Relaxed structures: SiC

Biaxial strain was applied to SiC in the (0001) plane. Positive strain is tensile. The atoms and the rest of the lattice relaxed, so that the only stress is the imposed one.

SiC (P63mc), +1% biaxial strain in the (0001) plane, relaxed in PBEsol (Quantum ESPRESSO):
{"group": "P6_3mc", "cell": {"a": 3.106, "c": 5.037}, "sites": [["C", "2b", "1/3", "2/3", 0.8761], ["Si", "2b", "1/3", "2/3", 0.4989]]}

SiC (P63mc), +1% biaxial strain in the (0001) plane, relaxed in r2SCAN+D4 (VASP):
{"group": "P6_3mc", "cell": {"a": 3.098, "c": 5.027}, "sites": [["C", "2b", "1/3", "2/3", 0.876], ["Si", "2b", "1/3", "2/3", 0.499]]}

SiC (P63mc), +1% biaxial strain in the (0001) plane, relaxed in PBEsol+D3(BJ) (SIESTA):
{"group": "P6_3mc", "cell": {"a": 3.102, "c": 5.029}, "sites": [["C", "2b", "1/3", "2/3", 0.876], ["Si", "2b", "1/3", "2/3", 0.499]]}

SiC (P63mc), +2% biaxial strain in the (0001) plane, relaxed in PBEsol (Quantum ESPRESSO):
{"group": "P6_3mc", "cell": {"a": 3.137, "c": 5.027}, "sites": [["C", "2b", "1/3", "2/3", 0.8767], ["Si", "2b", "1/3", "2/3", 0.4983]]}

SiC (P63mc), +2% biaxial strain in the (0001) plane, relaxed in r2SCAN+D4 (VASP):
{"group": "P6_3mc", "cell": {"a": 3.129, "c": 5.019}, "sites": [["C", "2b", "1/3", "2/3", 0.8765], ["Si", "2b", "1/3", "2/3", 0.4985]]}

SiC (P63mc), +2% biaxial strain in the (0001) plane, relaxed in PBEsol+D3(BJ) (SIESTA):
{"group": "P6_3mc", "cell": {"a": 3.133, "c": 5.02}, "sites": [["C", "2b", "1/3", "2/3", 0.8767], ["Si", "2b", "1/3", "2/3", 0.4983]]}

SiC (P63mc), +3% biaxial strain in the (0001) plane, relaxed in r2SCAN+D4 (VASP):
{"group": "P6_3mc", "cell": {"a": 3.159, "c": 5.012}, "sites": [["C", "2b", "1/3", "2/3", 0.8769], ["Si", "2b", "1/3", "2/3", 0.4981]]}

SiC (P63mc), +3% biaxial strain in the (0001) plane, relaxed in PBEsol+D3(BJ) (SIESTA):
{"group": "P6_3mc", "cell": {"a": 3.163, "c": 5.011}, "sites": [["C", "2b", "1/3", "2/3", 0.8773], ["Si", "2b", "1/3", "2/3", 0.4977]]}

SiC (P63mc), +3% biaxial strain in the (0001) plane, other dimensions held, relaxed in r2SCAN+D4 (VASP):
{"group": "P6_3mc", "cell": {"a": 3.159, "c": 5.035}, "sites": [["C", "2b", "1/3", "2/3", 0.8766], ["Si", "2b", "1/3", "2/3", 0.4984]]}

SiC (P63mc), +3% biaxial strain in the (0001) plane, other dimensions held, relaxed in PBEsol+D3(BJ) (SIESTA):
{"group": "P6_3mc", "cell": {"a": 3.163, "c": 5.039}, "sites": [["C", "2b", "1/3", "2/3", 0.8769], ["Si", "2b", "1/3", "2/3", 0.4981]]}
